Relaxed structures: KCrF3

Hydrostatic pressure was applied to KCrF3. The atoms and the lattice relaxed at each pressure.

KCrF3 (Pm-3m), at 2 GPa, spin-polarized, relaxed in PBEsol (GPAW):
{"group": "Pm-3m", "cell": {"a": 4.09}, "sites": [["Cr", "1a", 0, 0, 0], ["F", "3d", 0, 0, 0.5], ["K", "1b", 0.5, 0.5, 0.5]]}

KCrF3 (Pm-3m), at 4 GPa, spin-polarized, relaxed in PBEsol (GPAW):
{"group": "Pm-3m", "cell": {"a": 4.06}, "sites": [["Cr", "1a", 0, 0, 0], ["F", "3d", 0, 0, 0.5], ["K", "1b", 0.5, 0.5, 0.5]]}

KCrF3 (Pm-3m), at 6 GPa, spin-polarized, relaxed in PBEsol (GPAW):
{"group": "Pm-3m", "cell": {"a": 4.033}, "sites": [["Cr", "1a", 0, 0, 0], ["F", "3d", 0, 0, 0.5], ["K", "1b", 0.5, 0.5, 0.5]]}

KCrF3 (Pm-3m), at 8 GPa, spin-polarized, relaxed in PBEsol (GPAW):
{"group": "Pm-3m", "cell": {"a": 4.009}, "sites": [["Cr", "1a", 0, 0, 0], ["F", "3d", 0, 0, 0.5], ["K", "1b", 0.5, 0.5, 0.5]]}
